Relaxed structures: Ge3Sn3N8

The amount of Al in Ge3Sn3N8 was varied, by putting it in place of one Ge atom (site 1 of 2) in cells of 56 and 28 atoms. In each cell the atoms and the lattice relaxed.

Al substituting for Ge (site 1 of 2) in Ge3Sn3N8 (C2), 8.33% Al, spin-polarized, relaxed in PBEsol:
56
Lattice="9.9899 -0.0026 -0.186 4.8997 7.1519 4.9767 4.9034 -7.1566 4.9797" pbc="T T T"
N 8.876 -0.198 1.014
N 6.483 1.72 1.126
N 3.76 0.23 1.19
Sn 5.667 -0.042 1.736
Sn 7.449 2.979 2.402
Sn 2.467 -0.586 2.473
Sn 4.219 -3.617 3.145
Sn 9.219 -0.032 3.052
Sn 4.219 3.553 3.132
N 13.36 -1.891 3.575
N 11.157 0.235 3.607
N 13.434 5.316 3.584
N 10.938 -3.807 3.69
N 6.155 -3.331 3.676
N 8.42 1.723 3.674
N 10.999 3.383 3.681
N 6.155 3.821 3.705
N 13.603 -5.42 3.789
N 5.98 -0.216 3.785
N 13.619 1.753 3.807
N 8.622 -1.83 3.89
N 8.616 5.311 3.876
Ge 11.789 -5.353 4.326
Ge 11.797 1.812 4.315
Ge 6.805 -1.772 4.412
Ge 6.803 5.392 4.42
Ge 14.886 -6.379 4.815
Ge 9.882 -2.815 4.914
Ge 9.899 4.339 4.88
Ge 4.904 0.763 4.978
Ge 12.997 -1.774 5.357
Ge 8.003 1.808 5.447
Ge 12.991 5.384 5.355
Al 7.986 -5.356 5.464
N 11.185 -1.835 5.887
N 11.178 5.311 5.876
N 6.156 -5.434 5.982
N 13.823 -0.221 5.986
N 6.186 1.739 5.978
N 8.82 -3.778 6.091
N 13.644 -3.336 6.08
N 11.368 1.731 6.089
N 8.8 3.379 6.078
N 13.646 3.823 6.075
N 6.403 -1.878 6.192
N 8.65 0.242 6.173
N 6.358 5.32 6.189
Sn 15.584 -3.647 6.608
Sn 15.584 3.547 6.613
Sn 10.592 -0.032 6.708
Sn 12.363 2.959 7.371
Sn 7.354 -0.611 7.468
Sn 14.104 -0.027 8.04
N 16.048 0.23 8.579
N 13.311 1.716 8.643
N 10.893 -0.196 8.759
